Relaxed structures: PtNiCu3

Films of PtNiCu3 with (010) faces were cut to different thicknesses. Each has the bulk's composition, and bare surfaces. Indices refer to the conventional cell of the ordered crystal (Imm2). The in-plane lattice was held at the bulk's, and all atoms relaxed.

PtNiCu3 (Imm2), relaxed in PBEsol:
{"group": "Imm2", "cell": {"a": 2.645, "b": 3.505, "c": 12.906}, "sites": [["Cu", "2a", 0, 0, 0.0035], ["Cu", "2a", 0, 0, 0.1922], ["Cu", "2a", 0, 0, 0.4072], ["Ni", "2a", 0, 0, 0.5978], ["Pt", "2a", 0, 0, 0.7992]]}

PtNiCu3 (Imm2), relaxed in r2SCAN+rVV10:
{"group": "Imm2", "cell": {"a": 2.649, "b": 3.498, "c": 12.914}, "sites": [["Cu", "2a", 0, 0, 0.0036], ["Cu", "2a", 0, 0, 0.1918], ["Cu", "2a", 0, 0, 0.4076], ["Ni", "2a", 0, 0, 0.5978], ["Pt", "2a", 0, 0, 0.7992]]}

The (010) surface of PtNiCu3 (Imm2), 3.5 Å film, spin-polarized, relaxed in r2SCAN:
10
Lattice="12.9521 0 0 0 2.6573 0 0 0 14.7556" pbc="T T F"
Cu 4.251 1.33 6.06
Cu 0.881 1.33 6.17
Cu 6.628 1.329 6.606
Ni 11.541 1.329 6.826
Pt 9.078 1.329 7.283
Pt 2.602 0.001 7.473
Ni 5.065 0.001 7.929
Cu 0.152 0.001 8.15
Cu 7.357 0 8.586
Cu 10.727 0.001 8.696

The (010) surface of PtNiCu3 (Imm2), 3.5 Å film, spin-polarized, relaxed in PBEsol:
10
Lattice="12.9018 0 0 0 2.6448 0 0 0 14.7556" pbc="T T F"
Cu 4.281 1.323 5.967
Cu 0.824 1.323 6.137
Cu 6.632 1.323 6.627
Ni 11.468 1.323 6.9
Pt 2.598 0 7.346
Pt 9.049 1.324 7.409
Ni 5.017 0.001 7.856
Cu 0.182 0.001 8.128
Cu 7.275 0.001 8.618
Cu 10.731 0.001 8.788

The (010) surface of PtNiCu3 (Imm2), 3.5 Å film, spin-polarized, relaxed in r2SCAN+rVV10:
10
Lattice="12.9037 0 0 0 2.6473 0 0 0 14.7556" pbc="T T F"
Cu 4.198 1.325 6.104
Cu 0.917 1.324 6.209
Cu 6.584 1.324 6.583
Ni 11.515 1.324 6.8
Pt 9.046 1.324 7.191
Pt 2.594 0.001 7.565
Ni 5.063 0.001 7.956
Cu 0.132 0.001 8.172
Cu 7.369 0.001 8.546
Cu 10.649 0.001 8.652

The (010) surface of PtNiCu3 (Imm2), 5.3 Å film, spin-polarized, relaxed in r2SCAN:
15
Lattice="12.9521 0 0 0 2.6573 0 0 0 16.5111" pbc="T T F"
Pt 9.098 1.33 6.38
Cu 1.129 1.33 6.567
Cu 4.036 1.33 6.632
Cu 6.514 1.33 6.586
Ni 11.611 1.33 6.573
Pt 2.559 0.001 8.256
Ni 5.294 0.001 8.256
Cu 7.814 0.001 8.256
Cu 10.343 0.001 8.256
Cu 12.832 0.001 8.256
Cu 1.129 1.33 9.944
Cu 4.036 1.33 9.88
Cu 6.514 1.33 9.925
Ni 11.611 1.33 9.938
Pt 9.098 1.33 10.131

The (010) surface of PtNiCu3 (Imm2), 5.3 Å film, spin-polarized, relaxed in PBEsol:
15
Lattice="12.9018 0 0 0 2.6448 0 0 0 16.5111" pbc="T T F"
Pt 9.068 1.324 6.394
Cu 1.129 1.324 6.571
Cu 4.009 1.324 6.623
Cu 6.488 1.324 6.591
Ni 11.565 1.324 6.578
Pt 2.551 0.001 8.256
Ni 5.261 0.001 8.256
Cu 7.788 0.001 8.256
Cu 10.317 0.001 8.256
Cu 12.778 0.001 8.256
Cu 1.129 1.324 9.94
Cu 4.009 1.324 9.888
Cu 6.488 1.324 9.92
Ni 11.565 1.324 9.933
Pt 9.068 1.324 10.117

The (010) surface of PtNiCu3 (Imm2), 5.3 Å film, spin-polarized, relaxed in r2SCAN+rVV10:
15
Lattice="12.9037 0 0 0 2.6473 0 0 0 16.5111" pbc="T T F"
Pt 9.063 1.325 6.388
Cu 1.132 1.325 6.562
Cu 4.014 1.325 6.624
Cu 6.485 1.325 6.587
Ni 11.573 1.325 6.573
Pt 2.551 0.001 8.256
Ni 5.267 0.001 8.256
Cu 7.781 0.001 8.256
Cu 10.308 0.001 8.256
Cu 12.789 0.001 8.256
Cu 1.132 1.325 9.949
Cu 4.014 1.325 9.888
Cu 6.485 1.325 9.924
Ni 11.573 1.325 9.938
Pt 9.063 1.325 10.123

The (010) surface of PtNiCu3 (Imm2), 7.0 Å film, relaxed in r2SCAN:
20
Lattice="12.9521 0 0 0 2.6573 0 0 0 18.2667" pbc="T T F"
Cu 1.01 1.33 6.471
Cu 4.125 1.33 6.456
Cu 6.553 1.33 6.611
Pt 9.116 1.33 6.557
Ni 11.582 1.33 6.714
Pt 2.576 0.001 7.983
Ni 5.235 0.001 8.196
Cu 7.778 0.001 8.341
Cu 12.881 0.001 8.302
Cu 10.38 0.001 8.42
Cu 3.904 1.33 9.847
Cu 1.302 1.33 9.926
Cu 6.405 1.33 9.965
Ni 11.712 1.33 10.07
Pt 9.052 1.33 10.283
Ni 5.106 0.001 11.553
Cu 0.077 0.001 11.655
Pt 2.64 0.001 11.71
Cu 7.486 0.001 11.796
Cu 10.601 0.001 11.811

The (010) surface of PtNiCu3 (Imm2), 7.0 Å film, relaxed in PBEsol:
20
Lattice="12.9018 0 0 0 2.6448 0 0 0 18.2667" pbc="T T F"
Cu 1.028 1.324 6.482
Cu 4.09 1.324 6.467
Cu 6.52 1.324 6.611
Pt 9.078 1.324 6.56
Ni 11.543 1.324 6.705
Pt 2.568 0.001 8.013
Ni 5.211 0.001 8.202
Cu 7.744 0.001 8.335
Cu 12.834 0.001 8.3
Cu 10.343 0.001 8.408
Cu 1.293 1.324 9.932
Cu 3.892 1.324 9.859
Cu 6.383 1.324 9.966
Ni 11.662 1.324 10.065
Pt 9.019 1.324 10.254
Ni 5.092 0.001 11.562
Cu 0.069 0.001 11.656
Pt 2.628 0.001 11.706
Cu 7.479 0.001 11.784
Cu 10.541 0.001 11.8

The (010) surface of PtNiCu3 (Imm2), 7.0 Å film, relaxed in r2SCAN+rVV10:
20
Lattice="12.9037 0 0 0 2.6473 0 0 0 18.2667" pbc="T T F"
Cu 1.017 1.325 6.475
Cu 4.099 1.325 6.46
Cu 6.523 1.325 6.611
Pt 9.081 1.325 6.559
Ni 11.544 1.325 6.709
Pt 2.568 0.001 8.002
Ni 5.214 0.001 8.2
Cu 7.745 0.001 8.337
Cu 12.835 0.001 8.303
Cu 10.345 0.001 8.413
Cu 1.293 1.325 9.93
Cu 3.893 1.325 9.853
Cu 6.383 1.325 9.964
Ni 11.665 1.325 10.067
Pt 9.019 1.325 10.265
Ni 5.092 0.001 11.557
Cu 0.071 0.001 11.656
Pt 2.629 0.001 11.708
Cu 7.469 0.001 11.791
Cu 10.551 0.001 11.807
